Relaxed structures: AgInSe2

In AgInSe2, every In atom was replaced by Ga, Tl or Bi. Each began in the structure of AgInSe2, and the atoms and the lattice relaxed within its symmetry.

AgGaSe2 (P3m1), relaxed in PBEsol (VASP):
{"group": "P3m1", "cell": {"a": 4.103, "c": 6.835}, "sites": [["Ag", "1a", 0, 0, 0.4944], ["Ga", "1c", "2/3", "1/3", 0.0211], ["Se", "1a", 0, 0, 0.875], ["Se", "1c", "2/3", "1/3", 0.3612]]}

AgBiSe2 (P3m1), unstable to distortion according to a learned potential, relaxed in PBEsol (VASP):
{"group": "P3m1", "cell": {"a": 4.743, "c": 6.228}, "sites": [["Ag", "1a", 0, 0, 0.4675], ["Bi", "1c", "2/3", "1/3", 0.9831], ["Se", "1a", 0, 0, 0.893], ["Se", "1c", "2/3", "1/3", 0.4082]]}

AgGaSe2 (P3m1), held on the lattice of AgInSe2, relaxed in PBEsol (VASP):
{"group": "P3m1", "cell": {"a": 4.288, "c": 6.927}, "sites": [["Ag", "1a", 0, 0, 0.4783], ["Ga", "1c", "2/3", "1/3", 0.0242], ["Se", "1a", 0, 0, 0.8815], ["Se", "1c", "2/3", "1/3", 0.3678]]}
